Relaxed structures: CoSi

One point defect at a time was put into CoSi: Si vacancy; C interstitial. The perfect cell has 32 atoms. Its lattice was held, and the atoms relaxed.

A neutral C interstitial in CoSi (P213), 32-atom cell, relaxed in PBEsol (Quantum ESPRESSO):
{"group": "R3", "cell": {"a": 12.403, "c": 7.595}, "sites": [["C", "3a", 0, 0, 0.5033], ["Co", "3a", 0, 0, 0.1403], ["Co", "9b", 0.002, 0.501, 0.1474], ["Co", "9b", 0.0496, 0.7017, 0.952], ["Co", "9b", 0.05, 0.2019, 0.9513], ["Co", "9b", 0.1367, 0.0182, 0.6283], ["Co", "9b", 0.1511, 0.4488, 0.9495], ["Si", "3a", 0, 0, 0.8526], ["Si", "9b", 0.0186, 0.3833, 0.3875], ["Si", "9b", 0.0244, 0.8827, 0.3709], ["Si", "9b", 0.033, 0.8106, 0.7217], ["Si", "9b", 0.167, 0.3345, 0.1767], ["Si", "9b", 0.1879, 0.7202, 0.7163]]}
